Relaxed structures: In3GaSe3S

The amount of Pb in a sheet of In3GaSe3S was varied, by putting it in place of one In atom (next to 1 In and 3 Se) in cells of 32 and 16 atoms. In each cell the atoms and the in-plane lattice relaxed.

A sheet of In3GaSe3S, relaxed in PBE:
8
Lattice="6.8875 0 0 0 3.9711 0 0 0 18.3772" pbc="T T F"
Se 1.185 1.986 6.484
S 4.546 0 6.783
In 6.881 0 7.779
In 3.427 1.986 7.957
In 0.031 0 10.582
Ga 3.405 1.986 10.632
Se 4.496 0 11.755
Se 1.25 1.986 11.888

Pb substituting for In (next to 1 In and 3 Se) in a sheet of In3GaSe3S, 8.33% Pb, relaxed in PBE:
32
Lattice="-6.9582 7.9818 0 -6.9582 -7.9818 0 0 0 18.3772" pbc="T T F"
Se -5.702 -5.916 6.431
Se -5.702 5.916 6.431
Se -5.764 -1.998 6.501
Se -5.764 1.998 6.501
S -9.313 -4.003 6.8
S -9.317 0 6.792
S -2.408 0 6.783
S -9.313 4.003 6.8
In -13.894 0 7.571
In -6.962 -3.997 7.782
In -6.965 0 7.783
In -6.962 3.997 7.782
In -10.437 -1.999 7.949
In -10.437 1.999 7.949
In -3.509 -2.002 7.964
In -3.509 2.002 7.964
In -6.927 -4.006 10.59
Ga -10.448 -2.013 10.629
Ga -3.573 -1.996 10.64
In -6.94 0 10.588
Ga -10.448 2.013 10.629
Ga -3.573 1.996 10.64
In -6.927 4.006 10.59
Pb -13.911 0 10.658
Se -9.37 -4.019 11.736
Se -9.379 0 11.737
Se -9.37 4.019 11.736
Se -2.597 0 11.82
Se -5.594 -5.889 11.947
Se -5.735 -2.005 11.881
Se -5.735 2.005 11.881
Se -5.594 5.889 11.947

Pb substituting for In (next to 1 In and 3 Se) in a sheet of In3GaSe3S, 16.7% Pb, relaxed in PBE:
16
Lattice="0 -8.0085 0 7.008 4.0043 0 0 0 18.3772" pbc="T T F"
Se 1.26 -5.944 6.441
Se 1.26 -2.065 6.441
S 4.607 -4.004 6.764
S 4.649 0 6.831
In 0.026 0 7.619
In 0.015 -4.004 7.778
In 3.493 -5.996 7.944
In 3.493 -2.012 7.944
Ga 3.437 -5.995 10.625
In 0.049 -4.004 10.594
Ga 3.437 -2.013 10.625
Pb 6.966 -4.004 10.683
Se 4.572 0 11.701
Se 4.378 -4.004 11.838
Se 1.336 -5.922 11.945
Se 1.336 -2.086 11.945
